Relaxed structures: MgCu3S2Se2

In MgCu3S2Se2, one Mg atom in 4 was replaced by Ga, Ag or Bi. All runs used one cell of 32 atoms, in which the atoms and the lattice relaxed.

MgCu3S2Se2 (P3m1), relaxed in r2SCAN:
{"group": "P3m1", "cell": {"a": 3.807, "c": 12.729}, "sites": [["Cu", "1a", 0, 0, 0.5078], ["Cu", "1a", 0, 0, 0.9935], ["Cu", "1c", "2/3", "1/3", 0.2518], ["Mg", "1b", "1/3", "2/3", 0.7438], ["S", "1a", 0, 0, 0.8174], ["S", "1b", "1/3", "2/3", 0.5497], ["Se", "1a", 0, 0, 0.3175], ["Se", "1c", "2/3", "1/3", 0.0685]]}

Ga substituting for Mg in MgCu3S2Se2 (P3m1), 1 in 4, relaxed in r2SCAN:
{"group": "P3m1", "cell": {"a": 7.591, "c": 12.71}, "sites": [["Cu", "1b", "1/3", "2/3", 0.5067], ["Cu", "1b", "1/3", "2/3", 0.9955], ["Cu", "1c", "2/3", "1/3", 0.2496], ["Cu", "3d", 0.1666, 0.3333, 0.2524], ["Cu", "3d", 0.3296, 0.1648, 0.9942], ["Cu", "3d", 0.334, 0.167, 0.5091], ["Ga", "1a", 0, 0, 0.7457], ["Mg", "3d", 0.0057, 0.5029, 0.7397], ["S", "1a", 0, 0, 0.5644], ["S", "1b", "1/3", "2/3", 0.8184], ["S", "3d", 0.0007, 0.5003, 0.5489], ["S", "3d", 0.3224, 0.1612, 0.814], ["Se", "1b", "1/3", "2/3", 0.3179], ["Se", "1c", "2/3", "1/3", 0.0641], ["Se", "3d", 0.1668, 0.3336, 0.0684], ["Se", "3d", 0.3334, 0.1667, 0.3192]]}

Ga substituting for Mg in MgCu3S2Se2 (P3m1), 1 in 4, relaxed in PBEsol:
{"group": "P3m1", "cell": {"a": 7.528, "c": 12.636}, "sites": [["Cu", "1b", "1/3", "2/3", 0.5074], ["Cu", "1b", "1/3", "2/3", 0.9952], ["Cu", "1c", "2/3", "1/3", 0.2502], ["Cu", "3d", 0.1666, 0.3332, 0.2526], ["Cu", "3d", 0.3299, 0.165, 0.9938], ["Cu", "3d", 0.3324, 0.1662, 0.5096], ["Ga", "1a", 0, 0, 0.746], ["Mg", "3d", 0.0058, 0.5029, 0.7377], ["S", "1a", 0, 0, 0.5633], ["S", "1b", "1/3", "2/3", 0.8197], ["S", "3d", 0.0003, 0.5002, 0.5462], ["S", "3d", 0.3237, 0.1618, 0.8157], ["Se", "1b", "1/3", "2/3", 0.3186], ["Se", "1c", "2/3", "1/3", 0.0653], ["Se", "3d", 0.1668, 0.3335, 0.0692], ["Se", "3d", 0.3334, 0.1667, 0.32]]}

Ag substituting for Mg in MgCu3S2Se2 (P3m1), 1 in 4, relaxed in r2SCAN:
{"group": "P3m1", "cell": {"a": 7.592, "c": 12.789}, "sites": [["Ag", "1a", 0, 0, 0.7304], ["Cu", "1b", "1/3", "2/3", 0.5101], ["Cu", "1b", "1/3", "2/3", 0.9943], ["Cu", "1c", "2/3", "1/3", 0.2513], ["Cu", "3d", 0.1677, 0.3354, 0.2518], ["Cu", "3d", 0.3335, 0.1667, 0.9933], ["Cu", "3d", 0.334, 0.167, 0.506], ["Mg", "3d", 0.0006, 0.5003, 0.7451], ["S", "1a", 0, 0, 0.54], ["S", "1b", "1/3", "2/3", 0.8193], ["S", "3d", 0.3345, 0.1672, 0.8217], ["S", "3d", 0.5004, 0.0009, 0.5517], ["Se", "1b", "1/3", "2/3", 0.3194], ["Se", "1c", "2/3", "1/3", 0.0673], ["Se", "3d", 0.1664, 0.3327, 0.0696], ["Se", "3d", 0.3328, 0.1664, 0.3169]]}

Ag substituting for Mg in MgCu3S2Se2 (P3m1), 1 in 4, relaxed in PBEsol:
{"group": "P3m1", "cell": {"a": 7.523, "c": 12.721}, "sites": [["Ag", "1a", 0, 0, 0.7302], ["Cu", "1b", "1/3", "2/3", 0.5101], ["Cu", "1b", "1/3", "2/3", 0.9946], ["Cu", "1c", "2/3", "1/3", 0.2514], ["Cu", "3d", 0.1677, 0.3354, 0.252], ["Cu", "3d", 0.3333, 0.1666, 0.9933], ["Cu", "3d", 0.3339, 0.1669, 0.5063], ["Mg", "3d", 0.0007, 0.5003, 0.7432], ["S", "1a", 0, 0, 0.5411], ["S", "1b", "1/3", "2/3", 0.8209], ["S", "3d", 0.3316, 0.1658, 0.8223], ["S", "3d", 0.5004, 0.0009, 0.5494], ["Se", "1b", "1/3", "2/3", 0.3204], ["Se", "1c", "2/3", "1/3", 0.0677], ["Se", "3d", 0.1662, 0.3324, 0.0702], ["Se", "3d", 0.3326, 0.1663, 0.3179]]}

Bi substituting for Mg in MgCu3S2Se2 (P3m1), 1 in 4, relaxed in r2SCAN:
{"group": "P3m1", "cell": {"a": 7.632, "c": 12.944}, "sites": [["Bi", "1a", 0, 0, 0.732], ["Cu", "1b", "1/3", "2/3", 0.5087], ["Cu", "1b", "1/3", "2/3", 0.9936], ["Cu", "1c", "2/3", "1/3", 0.2501], ["Cu", "3d", 0.1685, 0.337, 0.2518], ["Cu", "3d", 0.331, 0.1655, 0.004], ["Cu", "3d", 0.3389, 0.1695, 0.5007], ["Mg", "3d", 0.0032, 0.5016, 0.7412], ["S", "1a", 0, 0, 0.5196], ["S", "1b", "1/3", "2/3", 0.8174], ["S", "3d", 0.3466, 0.1733, 0.8278], ["S", "3d", 0.5006, 0.0013, 0.5526], ["Se", "1b", "1/3", "2/3", 0.3209], ["Se", "1c", "2/3", "1/3", 0.0692], ["Se", "3d", 0.1689, 0.3378, 0.07], ["Se", "3d", 0.3343, 0.1671, 0.3148]]}

Bi substituting for Mg in MgCu3S2Se2 (P3m1), 1 in 4, relaxed in PBEsol:
{"group": "P3m1", "cell": {"a": 7.562, "c": 12.867}, "sites": [["Bi", "1a", 0, 0, 0.7307], ["Cu", "1b", "1/3", "2/3", 0.509], ["Cu", "1b", "1/3", "2/3", 0.9933], ["Cu", "1c", "2/3", "1/3", 0.2502], ["Cu", "3d", 0.1686, 0.3371, 0.2521], ["Cu", "3d", 0.3303, 0.1652, 0.0032], ["Cu", "3d", 0.3388, 0.1694, 0.5017], ["Mg", "3d", 0.0032, 0.5016, 0.7395], ["S", "1a", 0, 0, 0.5181], ["S", "1b", "1/3", "2/3", 0.8191], ["S", "3d", 0.3468, 0.1734, 0.8292], ["S", "3d", 0.5005, 0.0009, 0.5502], ["Se", "1b", "1/3", "2/3", 0.3219], ["Se", "1c", "2/3", "1/3", 0.0696], ["Se", "3d", 0.1691, 0.3382, 0.071], ["Se", "3d", 0.3338, 0.1669, 0.3157]]}
